Relaxed structures: Ga3Al4BN8

One point defect at a time was put into Ga3Al4BN8: N vacancy (site 2 of 6); B interstitial. The perfect cell has 48 atoms. Its lattice was held, and the atoms relaxed.

Ga3Al4BN8 (Cm), relaxed in HSE06:
{"group": "Cm", "cell": {"a": 9.903, "b": 6.134, "c": 7.258, "beta": 132.83}, "sites": [["Al", "2a", 0.0808, 0, 0.1639], ["Al", "2a", 0.1615, 0.5, 0.8381], ["Al", "4b", 0.4119, 0.248, 0.3272], ["B", "2a", 0.0867, 0.5, 0.1651], ["Ga", "2a", 0.1798, 0, 0.8433], ["Ga", "4b", 0.3336, 0.2554, 0.6653], ["N", "2a", 0.2556, 0.5, 0.1702], ["N", "2a", 0.271, 0, 0.1731], ["N", "2a", 0.3532, 0.5, 0.843], ["N", "2a", 0.3907, 0, 0.8743], ["N", "4b", 0.0273, 0.2504, 0.6622], ["N", "4b", 0.0975, 0.2724, 0.3098]]}

Ga3Al4BN8 (Cm), relaxed in PBEsol:
{"group": "Cm", "cell": {"a": 9.93, "b": 6.141, "c": 7.269, "beta": 132.86}, "sites": [["Al", "2a", 0.3387, 0, 0.1615], ["Al", "2a", 0.4188, 0.5, 0.8358], ["Al", "4b", 0.0879, 0.2516, 0.673], ["B", "2a", 0.4127, 0, 0.8339], ["Ga", "2a", 0.3201, 0.5, 0.157], ["Ga", "4b", 0.1664, 0.2445, 0.3349], ["N", "2a", 0.1088, 0.5, 0.1249], ["N", "2a", 0.1473, 0, 0.1572], ["N", "2a", 0.2289, 0.5, 0.8272], ["N", "2a", 0.2449, 0, 0.8295], ["N", "4b", 0.4025, 0.2266, 0.6907], ["N", "4b", 0.473, 0.25, 0.3378]]}

A neutral N vacancy (site 2 of 6) in Ga3Al4BN8 (Cm), 48-atom cell, spin-polarized, relaxed in HSE06:
47
Lattice="-4.9428 0 5.3143 4.9601 0 5.3303 4.9515 9.2013 0.008" pbc="T T T"
N 1.702 3.057 0.904
Al 4.968 9.14 0.851
N -0.535 1.634 1.609
N 4.338 7.552 1.687
Al 2.403 4.634 1.762
N 1.995 1.537 3.502
Ga 0.059 1.619 3.47
Ga -0.004 4.603 3.549
N 6.878 7.66 3.529
N 1.932 4.62 3.551
Ga 4.959 4.638 3.585
Ga 4.952 7.631 3.57
N 1.993 7.684 3.572
Al 7.416 9.184 4.411
Ga -2.359 0 4.515
N -0.651 3.064 4.477
Ga 2.574 3.08 4.488
Al 2.415 6.144 4.51
Ga 7.46 6.135 4.536
N 4.507 3.036 4.646
N 4.294 6.14 4.551
N -0.401 0.078 4.664
N -0.529 6.083 4.743
B 0.232 0.438 5.979
N 1.696 0.079 6.184
B 5.004 3.049 6.2
Al 0.005 3.146 6.186
N 1.839 3.067 6.246
B -0.016 6.065 6.217
N 1.569 6.055 6.229
N 6.701 6.172 6.285
N 1.882 9.148 6.281
Al 4.82 6.152 6.357
N -0.501 1.409 6.913
Al -2.461 1.507 7.032
N 4.386 4.372 6.979
N -0.619 4.725 7.018
Al 2.433 7.522 7.048
Al 2.523 1.578 7.076
Al 2.469 4.587 7.079
Al 7.38 7.669 7.108
Ga 4.965 7.531 8.8
Ga 0.072 1.465 8.86
N 1.995 1.532 8.851
N 1.947 4.593 8.858
Al 2.433 3.074 9.788
N 4.337 9.135 9.757

A neutral N vacancy (site 2 of 6) in Ga3Al4BN8 (Cm), 48-atom cell, spin-polarized, relaxed in PBEsol:
47
Lattice="-4.9547 0 5.3187 4.9756 0 5.3381 4.9652 9.2117 0.0097" pbc="T T T"
N 1.699 3.062 0.907
Al 4.988 9.147 0.851
N -0.532 1.638 1.604
N 4.357 7.546 1.684
Al 2.413 4.637 1.765
N 1.998 1.541 3.508
Ga 0.06 1.622 3.473
N 6.896 7.666 3.536
Ga -0.003 4.611 3.553
N 1.935 4.622 3.558
Ga 4.973 4.644 3.592
Ga 4.968 7.641 3.576
N 1.987 7.695 3.569
Al 7.436 9.195 4.421
Ga -2.362 -0.001 4.514
N -0.655 3.067 4.48
Ga 2.584 3.083 4.494
Ga 7.485 6.142 4.544
Al 2.416 6.153 4.515
N 4.301 6.15 4.56
N -0.402 0.077 4.666
N 4.522 3.039 4.658
N -0.529 6.091 4.759
B 0.231 0.43 5.989
N 1.699 0.074 6.193
Al 0.008 3.149 6.196
B 5.021 3.051 6.212
B -0.015 6.085 6.239
N 1.581 6.069 6.24
N 1.846 3.069 6.254
N 6.721 6.18 6.295
N 1.894 9.159 6.286
Al 4.842 6.154 6.366
N -0.502 1.405 6.921
Al -2.462 1.513 7.038
N 4.402 4.371 6.985
N -0.615 4.739 7.027
Al 2.535 1.576 7.083
Al 2.48 4.594 7.087
Al 2.46 7.538 7.06
Al 7.408 7.681 7.113
Ga 4.973 7.531 8.806
Ga 0.074 1.468 8.867
N 2 1.532 8.862
N 1.951 4.603 8.87
Al 2.44 3.078 9.801
N 4.351 9.142 9.763

A neutral B interstitial in Ga3Al4BN8 (Cm), 48-atom cell, spin-polarized, relaxed in HSE06:
49
Lattice="-4.9428 0 5.3143 4.9601 0 5.3303 4.9515 9.2013 0.008" pbc="T T T"
Al -0.017 0.184 0.79
N 1.721 3.031 0.923
N 4.138 7.895 1.528
N -0.546 1.741 1.662
Al 2.492 4.557 1.776
Ga 4.925 7.588 3.398
Ga 0.028 1.575 3.531
N 1.953 1.553 3.512
N 1.902 7.64 3.54
N 6.851 7.718 3.484
Ga 0.025 4.623 3.61
N 1.941 4.609 3.553
Ga 5.029 4.595 3.643
Al 2.383 0.021 4.438
Ga 7.395 6.167 4.43
Al -2.494 3.031 4.496
N -0.626 3.08 4.506
Ga 2.59 3.069 4.497
Al 2.431 6.108 4.487
N 4.294 6.141 4.488
N -0.591 6.35 4.53
Ga 2.564 9.181 4.47
N 4.48 9.19 4.591
N 4.523 3.065 4.719
B -0.425 6.713 5.989
B 4.97 9.198 6.147
N 1.63 0.026 6.184
Al 0.053 2.923 6.198
Al 4.957 6.114 6.2
N 1.817 9.163 6.225
N 1.884 3.018 6.252
B 5.038 3.065 6.255
N 1.915 5.96 6.315
N 6.825 6.106 6.259
B 0.396 5.653 6.816
N -0.569 1.316 6.928
N 4.406 7.81 6.91
N 4.491 4.447 7.021
Al 2.491 7.64 7.048
Al -2.47 1.482 7.055
Al 2.496 1.508 7.062
N -0.514 4.385 7.148
Al 2.62 4.46 7.128
Al 7.252 7.719 7.062
N 1.973 1.531 8.839
Ga 0.037 1.564 8.815
Ga 4.937 7.821 8.777
N 2.024 4.54 8.888
N -0.68 0.094 9.743

A neutral B interstitial in Ga3Al4BN8 (Cm), 48-atom cell, spin-polarized, relaxed in PBEsol:
49
Lattice="-4.9547 0 5.3187 4.9756 0 5.3381 4.9652 9.2117 0.0097" pbc="T T T"
Al -0.012 0.19 0.789
N 1.721 3.035 0.927
N 4.146 7.91 1.529
N -0.544 1.751 1.664
Al 2.505 4.561 1.777
Ga 4.94 7.593 3.399
Ga 0.029 1.575 3.535
N 1.957 1.557 3.519
N 1.903 7.649 3.547
N 6.871 7.726 3.492
Ga 0.029 4.628 3.616
N 1.948 4.61 3.557
Ga 5.044 4.601 3.654
Al 2.39 0.021 4.448
Ga 7.42 6.174 4.436
Al -2.501 3.033 4.503
N -0.628 3.085 4.51
Ga 2.604 3.072 4.502
Al 2.434 6.114 4.495
N 4.302 6.149 4.495
N -0.589 6.358 4.535
Ga 2.574 9.19 4.475
N 4.494 9.198 4.599
N 4.539 3.069 4.732
B -0.428 6.725 5.997
N 1.628 0.026 6.192
Al 0.059 2.924 6.206
Al 4.975 6.121 6.211
N 1.825 9.171 6.232
B 4.984 9.207 6.156
N 1.894 3.02 6.259
B 5.058 3.07 6.271
N 1.907 5.963 6.327
N 6.849 6.111 6.266
B 0.4 5.655 6.816
N -0.569 1.311 6.931
N 4.422 7.824 6.912
N 4.511 4.448 7.03
Al -2.472 1.485 7.062
Al 2.511 1.503 7.069
Al 2.635 4.462 7.138
Al 2.502 7.645 7.056
Al 7.272 7.73 7.073
N -0.509 4.398 7.157
N 1.979 1.53 8.85
Ga 0.042 1.569 8.82
Ga 4.951 7.833 8.783
N 2.029 4.547 8.899
N -0.68 0.097 9.75

A neutral B interstitial in Ga3Al4BN8 (Cm), 48-atom cell, spin-polarized, relaxed in r2SCAN:
49
Lattice="-4.9535 0 5.3199 4.9691 0 5.3343 4.9613 9.2085 0.0072" pbc="T T T"
Al -0.015 0.181 0.792
N 1.728 3.033 0.922
N 4.144 7.902 1.529
N -0.55 1.738 1.663
Al 2.495 4.56 1.777
Ga 4.936 7.593 3.402
Ga 0.028 1.575 3.533
N 1.955 1.553 3.514
N 1.904 7.645 3.542
N 6.864 7.724 3.487
Ga 0.025 4.626 3.613
N 1.943 4.613 3.555
Ga 5.039 4.599 3.644
Al 2.39 0.021 4.442
Ga 7.41 6.17 4.434
Al -2.497 3.033 4.5
N -0.627 3.081 4.51
Ga 2.592 3.071 4.499
Al 2.438 6.113 4.489
N 4.302 6.145 4.491
N -0.596 6.354 4.535
Ga 2.566 9.188 4.473
N 4.484 9.197 4.593
N 4.527 3.068 4.719
B -0.424 6.717 5.997
N 1.636 0.026 6.188
Al 0.054 2.927 6.203
Al 4.967 6.118 6.206
N 1.82 9.171 6.231
B 4.982 9.207 6.152
N 1.887 3.022 6.257
B 5.048 3.066 6.259
N 1.923 5.969 6.318
N 6.836 6.111 6.263
B 0.395 5.661 6.827
N -0.573 1.32 6.934
N 4.411 7.812 6.918
N 4.495 4.454 7.028
Al -2.475 1.485 7.062
Al 2.5 1.51 7.068
Al 2.623 4.467 7.133
Al 2.497 7.648 7.055
Al 7.268 7.725 7.067
N -0.523 4.387 7.155
N 1.974 1.533 8.846
Ga 0.036 1.564 8.822
Ga 4.946 7.825 8.784
N 2.025 4.543 8.896
N -0.682 0.093 9.752
